Trigonal Sr2PdPtO6 from first principles

Sr2PdPtO6 was built from BaPdO3 (P63mc) by replacing 50% of the Pd by Pt in an ordered pattern, then replacing Ba by Sr.

Structure relaxed by HSE06 in the program VASP. Relaxed separately: r2SCAN (VASP) and the machine-learned potential MACE-MPA-0+D3(BJ).

Computing times, on virtual CPUs of a shared Intel Xeon server
Method | k-points | One run
HSE06 (VASP) | 3×3×3 | not given
r2SCAN (VASP) | 5×5×5 | not given
SCAN (VASP) | 5×5×5 | not given
TASK (VASP) | 5×5×5 | not given
r2SCAN0 (VASP) | 3×3×3 | not given
HSE06+BSE (VASP) | 5×5×5 | not given
MACE-MPA-0+D3(BJ) | n/a | under 1 s on 1 CPU
PBEsol+DMFT (w2dynamics) | 6×8×8 | 7.2 min on 8 CPUs
One run is the wall time to compute the 10-atom cell from scratch, at fixed geometry with those k-points, plus any analysis of its bands, orbitals and charges, which differs between methods. Semilocal runs correct the energies, forces and stresses of HSE06 (VASP) for a coarse k-mesh, and a single run's time leaves them out. The time of a method with +BSE in its name includes its semilocal bands and screening, but not the run whose gap it borrows. DMFT's k-points and times are for primitive cells, which can have fewer atoms, and one run covers its bands and all the iterations of its loop.

A machine-learned potential finds that this structure, once disturbed, distorts and gains at least 54 meV per atom. Spin-orbit coupling is left out of the properties listed below, though the crystal holds Pt. The HSE06 k-mesh is coarse, which can put its gap about 0.05 eV off.

data_Sr2PdPtO6
_symmetry_space_group_name_H-M 'P3m1'
_symmetry_Int_Tables_number 156
_cell_length_a 5.542
_cell_length_b 5.542
_cell_length_c 5.403
_cell_angle_alpha 90
_cell_angle_beta 90
_cell_angle_gamma 120
loop_
_atom_site_label
_atom_site_fract_x
_atom_site_fract_y
_atom_site_fract_z
O1 0.1541 0.3081 0.3912
O2 0.3081 0.154 0.8866
Pt1 0 0 0.1418
Pd1 0 0 0.6419
Sr1 0.3333 0.6667 0.042
Sr2 0.6667 0.3333 0.543

Property | HSE06 | r2SCAN | MACE-MPA-0+D3(BJ)
Band gap (eV) | 3.01 | 1.53 | n/a
Formation energy (eV/atom) | −1.489 | −1.661 | −1.599
Volume per atom (Å³) | 14.37 | 14.28 | 14.31
Harmonic-mean electron mass (m_e) | 2.088 | 2.010 | n/a
Harmonic-mean hole mass (m_e) | 2.29 | 2.33 | n/a

In HSE06 the gap is indirect. r2SCAN0 typically makes a semiconductor's gap 0.7 eV too wide. The hybrid r2SCAN0 in the program VASP disagrees on the band gap, giving 3.98 eV. Dynamical mean-field theory (PBEsol+DMFT in w2dynamics; U = 5.2 eV and J = 0.7 eV on Pd d; a static U of 8 eV on O p) describes the paramagnet at 600 K. Such results depend on U and J, and a gap is typically 0.6 eV off. The paramagnet is an insulator, whose states are 7% Pd d just below the gap and 48% just above. It has a gap of about 1.7 eV and no large unscreened d moment. Excitons were added by the Bethe-Salpeter equation (HSE06+BSE, in VASP), on r2SCAN bands moved rigidly to the gap of HSE06. In tests, such excitons' binding energies lay 10 to 90% above those of published calculations. The ions are held still. In a polar crystal their screening weakens the real binding, at times severalfold if it is well under 1 eV. HSE06's gap is often 1 to 3 eV too narrow in a wide-gap crystal, and about 1 eV in a thin film, which puts the excitons too low by as much, and an index up to 15% too high. In HSE06+BSE, the lowest direct exciton's binding energy is 1.47 eV and the lowest bright exciton's energy is 2.69 eV. The binding energy counts from the smallest direct gap, and that exciton is dark or weak.

At 0 K, MACE-MPA-0+D3(BJ) finds it unstable against strain.